Relaxed structures: ZrBr2I2

One point defect at a time was put into ZrBr2I2: Br vacancy; Zr vacancy; Cu interstitial. The perfect cell has 30 atoms. Its lattice was held, and the atoms relaxed.

ZrBr2I2 (P-1), relaxed in r2SCAN+D3(BJ):
{"group": "P-1", "cell": {"a": 7.025, "b": 7.121, "c": 7.936, "alpha": 90.0, "beta": 90.0, "gamma": 70.4}, "sites": [["Br", "2i", 0.0257, 0.2457, 0.3696], ["Br", "2i", 0.4743, 0.7544, 0.3696], ["I", "2i", 0.0035, 0.2398, 0.8783], ["I", "2i", 0.4965, 0.7601, 0.8783], ["Zr", "2i", 0.25, 0, 0.1703]]}

A neutral Br vacancy in ZrBr2I2 (P-1), 30-atom cell, spin-polarized, relaxed in r2SCAN+D3(BJ):
29
Lattice="-2.3435 7.9364 6.6228 -7.1205 -7.9364 0.0147 4.777 -7.9364 6.6081" pbc="T T T"
Zr -0.751 0.779 1.222
Br 0.614 -4.969 3.144
I -2.89 -6.914 3.349
I 0.607 -0.786 3.3
I -2.776 1.013 3.312
Br -2.916 -2.901 3.448
Zr -1.826 -9.26 4.975
Zr -1.775 -1.288 4.96
Br -0.643 -10.902 6.428
Br -0.474 -2.875 6.376
I 2.781 -9.234 6.5
I -0.633 -6.976 6.607
Br -7.714 -2.851 6.603
I -4.053 -0.97 6.637
I -0.605 0.993 6.63
I -4.089 -8.872 6.676
I -7.667 1.028 6.653
Br -4.145 2.877 6.751
Br 3.116 -5.054 6.858
Br -4.103 -5.003 6.873
Zr -2.913 1.356 8.292
Zr -2.89 -6.6 8.368
Br -1.641 -4.994 9.797
I -1.809 -8.921 9.925
I -1.847 -0.975 9.897
I -5.233 -6.895 10.027
Br -5.392 -2.872 10.081
Br 1.943 -2.86 10.066
Zr -4.128 -9.165 11.725

A neutral Br vacancy in ZrBr2I2 (P-1), 30-atom cell, spin-polarized, relaxed in rVV10 (doubtful: it relaxed to a cell whose proportions differ from the given one's by over 8%):
29
Lattice="-2.3518 7.8802 6.6129 -7.0549 -7.8802 0.0468 4.703 -7.8802 6.5661" pbc="T T T"
Zr -0.771 0.811 1.22
Br 0.624 -4.872 3.182
I 0.614 -0.791 3.293
I -2.79 1.059 3.338
I -2.912 -6.833 3.36
Br -2.949 -2.914 3.398
Zr -1.837 -9.228 4.969
Zr -1.792 -1.313 4.958
Br -0.481 -2.912 6.403
Br -0.652 -10.871 6.469
I 2.709 -9.204 6.483
I -0.616 -6.9 6.587
Br -7.619 -2.884 6.648
I -4.085 -0.987 6.646
I -0.584 1.004 6.622
I -4.118 -8.839 6.681
I -7.599 1.054 6.673
Br -4.155 2.882 6.69
Br 2.995 -4.965 6.771
Br -4.123 -4.927 6.819
Zr -2.914 1.382 8.289
Zr -2.894 -6.518 8.356
Br -1.64 -4.904 9.821
I -1.784 -8.883 9.892
I -1.833 -0.99 9.876
I -5.26 -6.827 10.022
Br -5.408 -2.898 10.021
Br 1.848 -2.879 9.975
Zr -4.122 -9.136 11.701

A neutral Zr vacancy in ZrBr2I2 (P-1), 30-atom cell, relaxed in r2SCAN+D3(BJ) (doubtful: the result may have an error that comes from the set-up or the analysis):
29
Lattice="-2.3435 7.9364 6.6228 -7.1205 -7.9364 0.0147 4.777 -7.9364 6.6081" pbc="T T T"
Br -0.602 1.762 1.736
Br -6.975 -3.674 2.602
I -2.933 -6.987 3.239
Br 0.631 -5.058 3.196
I 0.659 -1.164 3.415
I -2.669 1.23 3.397
Br -2.971 -2.824 3.466
Zr -1.768 -9.326 4.782
Zr -1.584 -1.339 4.928
Br -0.451 -10.927 6.142
I -4.081 -0.695 6.386
I -0.659 -7.065 6.507
Br -7.807 -2.878 6.499
I -7.891 1.094 6.498
I -4.028 -9.057 6.625
Br -0.726 -2.967 6.611
I -0.57 0.997 6.619
I 2.841 -8.908 6.669
Br -4.107 -4.974 6.746
Br -4.131 3.082 6.832
Zr -3.013 -6.714 8.103
Zr -2.933 1.411 8.225
I -1.859 -0.998 9.721
Br -1.65 -5.451 9.789
I -5.259 -6.999 9.85
I -1.801 -9.098 9.97
Br -5.37 -2.977 9.968
Br 1.62 -2.789 10.105
Zr 2.71 -1.268 11.779

A neutral Zr vacancy in ZrBr2I2 (P-1), 30-atom cell, relaxed in rVV10 (doubtful: it relaxed to a cell whose proportions differ from the given one's by over 8%):
29
Lattice="-2.3518 7.8802 6.6129 -7.0549 -7.8802 0.0468 4.703 -7.8802 6.5661" pbc="T T T"
Br -0.658 1.747 1.634
Br -6.931 -3.749 2.587
Br 0.647 -4.977 3.239
I -2.958 -6.909 3.259
Br -3.001 -2.899 3.44
I 0.658 -1.155 3.366
I -2.81 1.148 3.391
Zr -1.767 -9.276 4.804
Zr -1.606 -1.37 4.896
Br -0.414 -10.861 6.201
I -4.111 -0.743 6.429
I -0.638 -6.96 6.513
Br -7.678 -2.913 6.549
I -7.771 1.096 6.51
I -4.049 -8.999 6.642
Br -0.697 -2.972 6.625
I -0.581 1.028 6.563
I 2.82 -8.833 6.652
Br -4.165 -4.889 6.682
Br -4.161 3.096 6.789
Zr -3.022 -6.588 8.111
Zr -2.937 1.435 8.225
I -1.839 -1.002 9.714
Br -1.704 -5.209 9.778
I -5.3 -6.93 9.858
Br -5.372 -3.006 9.95
I -1.791 -8.962 9.973
Br 1.526 -2.851 10.047
Zr -4.36 -9.198 11.738

A neutral Cu interstitial in ZrBr2I2 (P-1), 30-atom cell, spin-polarized, relaxed in r2SCAN+D3(BJ):
31
Lattice="-2.3435 7.9364 6.6228 -7.1205 -7.9364 0.0147 4.777 -7.9364 6.6081" pbc="T T T"
Zr -0.475 1.11 1.355
Br -6.525 -5.222 3.045
Br 0.678 -5.052 3.167
I 0.626 -1.09 3.236
I -2.853 -7.006 3.312
I -2.791 1.064 3.399
Br -2.96 -2.94 3.484
Cu -4.286 -0.933 4.035
Zr -1.747 -9.349 4.939
Zr -1.602 -1.305 4.952
Br -0.548 -10.961 6.4
Br -0.514 -2.987 6.428
I -7.544 1.006 6.487
I -4.047 -8.97 6.615
I -0.586 -7.064 6.576
Br 2.997 -5.186 6.602
Br -7.606 -2.91 6.583
I -0.54 0.925 6.622
I 2.919 -9.116 6.732
I -4.014 -1.083 6.659
Br -4.087 -5.066 6.767
Br -4.056 2.836 6.766
Zr -2.894 -6.664 8.253
Zr -2.864 1.299 8.311
Br -1.612 -5.134 9.736
I -1.865 -9.141 9.788
I -1.769 -1.046 9.873
I -5.17 -6.994 9.957
Br -5.295 -2.97 10.04
Br 1.876 -2.869 10.158
Zr -4.164 -9.211 11.844

A neutral Cu interstitial in ZrBr2I2 (P-1), 30-atom cell, spin-polarized, relaxed in rVV10 (doubtful: it relaxed to a cell whose proportions differ from the given one's by over 8%):
31
Lattice="-2.3518 7.8802 6.6129 -7.0549 -7.8802 0.0468 4.703 -7.8802 6.5661" pbc="T T T"
Zr -0.479 1.152 1.376
Br -6.419 -5.134 3.122
Br 0.688 -4.967 3.208
I 0.659 -1.095 3.219
I -2.878 -6.928 3.315
I -2.795 1.117 3.415
Br -2.909 -2.993 3.454
Cu -4.268 -0.948 4.024
Zr -1.754 -9.311 4.927
Zr -1.575 -1.33 4.969
Br -0.552 -10.926 6.434
Br 2.918 -5.076 6.548
Br -0.477 -3.008 6.487
I -7.478 0.998 6.491
I -4.092 -8.924 6.59
I -0.581 -6.983 6.564
Br -7.543 -2.956 6.601
I -0.517 0.96 6.602
I 2.824 -9.059 6.715
Br -4.126 -4.984 6.699
I -4.018 -1.118 6.689
Br -4.077 2.855 6.717
Zr -2.924 -6.577 8.23
Zr -2.868 1.322 8.302
I -1.929 -9.137 9.711
Br -1.638 -5.051 9.762
I -5.224 -6.921 9.95
I -1.749 -1.055 9.863
Br -5.306 -2.998 9.977
Br 1.734 -2.896 10.059
Zr -4.199 -9.193 11.805
